Relaxed structures: Ga3SiCP2N

In Ga3SiCP2N, every Ga atom was replaced by Al, Sc or In. Each began in the structure of Ga3SiCP2N, and the atoms and the lattice relaxed within its symmetry.

Al3SiCP2N (Pm), relaxed in PBEsol (VASP):
{"group": "Pm", "cell": {"a": 5.695, "b": 3.38, "c": 6.076, "beta": 90.03}, "sites": [["Al", "1a", 0.4708, 0, 0.2934], ["Al", "1a", 0.961, 0, 0.0302], ["Al", "1b", 0.5387, 0.5, 0.8727], ["C", "1a", 0.1206, 0, 0.3241], ["N", "1a", 0.6238, 0, 0.0121], ["P", "1b", 0.1261, 0.5, 0.82], ["P", "1b", 0.6405, 0.5, 0.4993], ["Si", "1b", 0.0333, 0.5, 0.4572]]}

Sc3SiCP2N (Pm), relaxed in PBEsol (VASP):
{"group": "Pm", "cell": {"a": 6.027, "b": 3.324, "c": 6.219, "beta": 100.07}, "sites": [["C", "1a", 0.4652, 0, 0.1916], ["N", "1a", 0.92, 0, 0.5973], ["P", "1b", 0.3915, 0.5, 0.7135], ["P", "1b", 0.939, 0.5, 0.1318], ["Sc", "1a", 0.1276, 0, 0.8939], ["Sc", "1a", 0.1861, 0, 0.4123], ["Sc", "1b", 0.7343, 0.5, 0.5022], ["Si", "1b", 0.5451, 0.5, 0.0722]]}

In3SiCP2N (Pm), relaxed in PBEsol (VASP):
{"group": "Pm", "cell": {"a": 6.212, "b": 3.568, "c": 6.541, "beta": 90.76}, "sites": [["C", "1a", 0.111, 0, 0.6533], ["In", "1a", 0.4685, 0, 0.6905], ["In", "1a", 0.9686, 0, 0.9689], ["In", "1b", 0.5254, 0.5, 0.1483], ["N", "1a", 0.6208, 0, 0.9889], ["P", "1b", 0.1233, 0.5, 0.1999], ["P", "1b", 0.6681, 0.5, 0.5061], ["Si", "1b", 0.0291, 0.5, 0.5351]]}

Al3SiCP2N (Pm), held on the lattice of Ga3SiCP2N, relaxed in r2SCAN (VASP):
{"group": "Pm", "cell": {"a": 5.773, "b": 3.415, "c": 6.093, "beta": 90.08}, "sites": [["Al", "1a", 0.4718, 0, 0.7058], ["Al", "1a", 0.9605, 0, 0.9704], ["Al", "1b", 0.5371, 0.5, 0.1285], ["C", "1a", 0.1217, 0, 0.6762], ["N", "1a", 0.6244, 0, 0.9883], ["P", "1b", 0.1258, 0.5, 0.1779], ["P", "1b", 0.6413, 0.5, 0.5027], ["Si", "1b", 0.0322, 0.5, 0.5413]]}

Al3SiCP2N (Pm), held on the lattice of Ga3SiCP2N, relaxed in PBEsol (VASP):
{"group": "Pm", "cell": {"a": 5.756, "b": 3.407, "c": 6.081, "beta": 90.08}, "sites": [["Al", "1a", 0.4704, 0, 0.7065], ["Al", "1a", 0.96, 0, 0.9697], ["Al", "1b", 0.5383, 0.5, 0.1278], ["C", "1a", 0.121, 0, 0.6755], ["N", "1a", 0.6241, 0, 0.9886], ["P", "1b", 0.1262, 0.5, 0.1785], ["P", "1b", 0.6414, 0.5, 0.5024], ["Si", "1b", 0.0332, 0.5, 0.5421]]}
